Relaxed structures: YSc4AlN6

In YSc4AlN6, one N atom in 12 (next to 1 Al, 3 Sc and 2 Y) was replaced by C, S or Se. All runs used one cell of 24 atoms, in which the atoms and the lattice relaxed.

YSc4AlN6 (started in Cm), relaxed in HSE06:
24
Lattice="0.0001 -6.3391 0.0005 -1.882 3.1692 5.2302 -6.4053 1.5852 -5.1664" pbc="T T T"
N -5.421 -3.169 -3.785
N -5.421 0 -3.785
Sc -4.547 -4.754 -2.523
Sc -4.548 -1.584 -2.523
N -6.384 -1.585 -1.306
N -6.384 1.585 -1.306
N -3.606 -3.169 -1.154
N -3.606 0 -1.154
Sc -5.476 -3.169 0.049
Y -0.046 -3.169 -0.008
Sc -5.476 0 0.049
Y -0.046 0 -0.009
Al -2.886 -1.585 0.088
Al -2.886 1.585 0.087
N -1.971 -3.17 1.253
N -4.579 -1.585 1.294
N -1.971 0 1.253
N -4.579 1.585 1.294
Sc -3.709 -3.17 2.621
Sc -0.957 -1.585 2.603
Sc -3.709 0 2.621
Sc -0.957 1.585 2.603
N -2.795 -1.585 3.807
N -2.795 1.584 3.807

C substituting for N (next to 1 Al, 3 Sc and 2 Y) in YSc4AlN6 (Cm), 1 in 12, relaxed in r2SCAN:
24
Lattice="-0.0025 -6.388 0.0007 -1.8677 3.1927 5.249 -6.4459 1.595 -5.2157" pbc="T T T"
N -5.451 -3.197 -3.817
N -5.449 0 -3.813
Sc -4.562 -4.787 -2.549
Sc -4.574 -1.602 -2.54
N -6.408 -1.608 -1.327
N -6.4 1.603 -1.326
N -3.644 -3.178 -1.193
N -3.642 -0.02 -1.189
Sc -5.48 -3.198 0.015
Y -0.029 -3.175 0.022
Sc -5.497 -0.001 0.017
Y -0.027 -0.017 0.022
Al -2.797 1.584 -0.022
Al -2.883 -1.594 0.08
N -1.969 -3.165 1.276
N -4.59 -1.599 1.269
N -1.971 -0.027 1.271
N -4.579 1.593 1.271
Sc -0.966 -1.596 2.622
Sc -3.728 0.028 2.582
Sc -0.961 1.599 2.619
Sc -3.729 3.164 2.583
N -2.807 1.595 3.824
C -2.889 -1.598 3.893

C substituting for N (next to 1 Al, 3 Sc and 2 Y) in YSc4AlN6 (Cm), 1 in 12, relaxed in PBEsol:
24
Lattice="-0.002 -6.3511 0.0005 -1.8539 3.1745 5.2132 -6.4038 1.5862 -5.1823" pbc="T T T"
N -5.417 -3.178 -3.794
N -5.415 0.001 -3.791
Sc -4.527 -4.76 -2.531
Sc -4.54 -1.593 -2.526
N -6.365 -1.598 -1.317
N -6.358 1.595 -1.315
N -3.621 -3.16 -1.194
N -3.621 -0.018 -1.191
Sc -5.448 -3.177 0.013
Y -0.026 -3.159 0.023
Sc -5.463 -0.002 0.016
Y -0.025 -0.015 0.023
Al -2.773 1.578 -0.013
Al -2.839 -1.587 0.052
N -1.951 -3.157 1.273
N -4.564 -1.589 1.266
N -1.952 -0.017 1.27
N -4.553 1.585 1.267
Sc -0.956 -1.587 2.603
Sc -3.705 0.024 2.56
Sc -0.956 1.589 2.602
Sc -3.707 3.15 2.562
N -2.809 1.586 3.812
C -2.862 -1.589 3.857

S substituting for N (next to 1 Al, 3 Sc and 2 Y) in YSc4AlN6 (Cm), 1 in 12, relaxed in r2SCAN:
24
Lattice="-0.0209 -6.5525 0.0162 -1.8183 3.2569 5.2808 -6.5186 1.6303 -5.3357" pbc="T T T"
Y -6.477 -1.547 -5.235
Y -6.481 1.564 -5.247
N -5.527 -3.268 -3.915
N -5.485 0.021 -3.875
Sc -7.337 0.017 -2.694
Sc -4.59 -4.885 -2.617
Sc -4.639 -1.623 -2.604
N -6.469 -1.624 -1.399
N -6.438 1.658 -1.411
N -3.716 -3.162 -1.319
N -3.692 -0.034 -1.256
Sc -5.475 -3.281 -0.071
Al -2.868 -1.811 -0.006
Sc -5.562 -0.057 -0.045
Al -2.983 1.177 0.078
N -4.589 -1.673 1.211
N -4.552 1.599 1.172
N -1.965 0.041 1.299
N -1.909 -3.104 1.36
Sc -3.696 3.16 2.435
Sc -3.776 0.122 2.544
Sc -0.94 -4.892 2.665
N -2.833 1.63 3.874
S -2.997 -1.638 3.976

S substituting for N (next to 1 Al, 3 Sc and 2 Y) in YSc4AlN6 (Cm), 1 in 12, relaxed in PBEsol:
24
Lattice="-0.0006 -6.4333 0.0036 -1.853 3.2135 5.2596 -6.4665 1.6107 -5.2548" pbc="T T T"
Y -6.423 -1.531 -5.17
Y -6.427 1.538 -5.169
N -5.469 -3.212 -3.844
N -5.441 0.003 -3.805
Sc -4.535 -4.81 -2.559
Sc -7.271 0.01 -2.627
Sc -4.589 -1.62 -2.55
N -6.423 -1.605 -1.351
N -6.418 1.608 -1.356
N -3.657 -3.204 -1.218
N -3.649 -0.008 -1.202
Sc -5.477 -3.197 -0.022
Al -2.84 -1.606 0.02
Sc -5.517 -0.02 -0.01
Al -2.964 1.571 0.088
N -4.592 -1.611 1.248
N -4.609 1.605 1.23
N -1.964 -3.21 1.272
N -1.968 0.001 1.267
Sc -3.751 0.109 2.489
Sc -3.746 3.105 2.481
Sc -0.951 1.607 2.624
N -2.839 1.607 3.847
S -2.937 -1.609 3.9

S substituting for N (next to 1 Al, 3 Sc and 2 Y) in YSc4AlN6 (Cm), 1 in 12, relaxed in HSE06:
24
Lattice="-0.0198 -6.5288 0.0149 -1.8137 3.2464 5.2674 -6.4997 1.6245 -5.321" pbc="T T T"
Y -6.459 -1.541 -5.224
Y -6.462 1.559 -5.232
N -5.511 -3.256 -3.903
N -5.47 0.019 -3.865
Sc -7.316 0.017 -2.689
Sc -4.578 -4.869 -2.61
Sc -4.627 -1.622 -2.599
N -6.449 -1.621 -1.394
N -6.42 1.649 -1.406
N -3.704 -3.165 -1.317
N -3.679 -0.031 -1.251
Sc -5.461 -3.266 -0.072
Al -2.846 -1.795 -0.018
Sc -5.544 -0.056 -0.046
Al -2.974 1.199 0.079
N -4.575 -1.664 1.209
N -4.546 1.595 1.174
N -1.954 0.048 1.302
N -1.9 -3.107 1.36
Sc -3.689 3.151 2.431
Sc -3.764 0.118 2.532
Sc -0.938 -4.872 2.652
N -2.835 1.624 3.871
S -2.983 -1.632 3.962

Se substituting for N (next to 1 Al, 3 Sc and 2 Y) in YSc4AlN6 (Cm), 1 in 12, relaxed in r2SCAN:
24
Lattice="-0.0309 -6.661 0.0306 -1.7837 3.2955 5.2987 -6.5558 1.6589 -5.4148" pbc="T T T"
Y -6.481 -1.548 -5.273
Y -6.505 1.581 -5.304
N -5.564 -3.317 -3.974
N -5.504 0.038 -3.935
Sc -7.353 0.033 -2.753
Sc -4.608 -4.964 -2.66
Sc -7.472 -3.328 -2.711
Sc -4.671 -1.632 -2.647
N -6.446 1.707 -1.469
N -3.759 -3.158 -1.4
N -6.493 -1.649 -1.444
N -3.748 -0.037 -1.331
Sc -5.472 -3.341 -0.121
Sc -5.581 -0.093 -0.085
Al -2.853 -1.966 -0.047
Al -3.014 0.992 0.089
N -4.525 1.607 1.124
N -4.579 -1.728 1.157
N -1.886 -3.09 1.384
N -1.927 0.069 1.372
Sc -3.702 -3.462 2.399
Sc -3.774 0.178 2.56
N -2.844 1.648 3.916
Se -3.043 -1.657 4.027

Se substituting for N (next to 1 Al, 3 Sc and 2 Y) in YSc4AlN6 (Cm), 1 in 12, relaxed in PBEsol:
24
Lattice="-0.0281 -6.5628 0.0255 -1.7995 3.2517 5.2714 -6.5039 1.6332 -5.3476" pbc="T T T"
Y -6.433 -1.529 -5.219
Y -6.449 1.555 -5.236
N -5.519 -3.274 -3.919
N -5.459 0.028 -3.872
Sc -7.298 0.022 -2.698
Sc -4.572 -4.889 -2.617
Sc -4.629 -1.619 -2.608
N -3.727 -3.159 -1.353
N -6.452 -1.634 -1.403
N -6.41 1.664 -1.423
N -3.701 -0.064 -1.269
Sc -5.454 -3.286 -0.092
Sc -5.556 -0.078 -0.056
Al -2.839 -1.818 -0.042
Al -3.004 1.11 0.098
N -4.581 -1.685 1.193
N -4.554 1.595 1.155
N -1.948 0.023 1.326
N -1.883 -3.109 1.377
Sc -3.669 3.15 2.369
Sc -3.773 0.153 2.527
Sc -0.935 -4.898 2.676
N -2.826 1.626 3.874
Se -3.013 -1.638 3.982

Se substituting for N (next to 1 Al, 3 Sc and 2 Y) in YSc4AlN6 (Cm), 1 in 12, relaxed in HSE06:
24
Lattice="-0.0299 -6.6369 0.0333 -1.7801 3.2817 5.2831 -6.5394 1.6561 -5.4004" pbc="T T T"
Y -6.462 -1.535 -5.262
Y -6.49 1.581 -5.291
N -5.55 -3.3 -3.962
N -5.49 0.042 -3.925
Sc -7.455 -3.303 -2.71
Sc -7.336 0.038 -2.748
Sc -4.598 -4.943 -2.649
Sc -4.659 -1.626 -2.64
N -6.428 1.7 -1.463
N -3.746 -3.153 -1.394
N -6.476 -1.644 -1.437
N -3.74 -0.027 -1.333
Sc -5.46 -3.324 -0.12
Sc -5.568 -0.088 -0.088
Al -2.836 -1.967 -0.043
Al -3.007 0.998 0.09
N -4.52 1.601 1.126
N -4.564 -1.719 1.157
N -1.876 -3.099 1.39
N -1.921 0.065 1.37
Sc -3.668 3.185 2.368
Sc -3.766 0.169 2.547
N -2.84 1.64 3.906
Se -3.033 -1.651 4.019
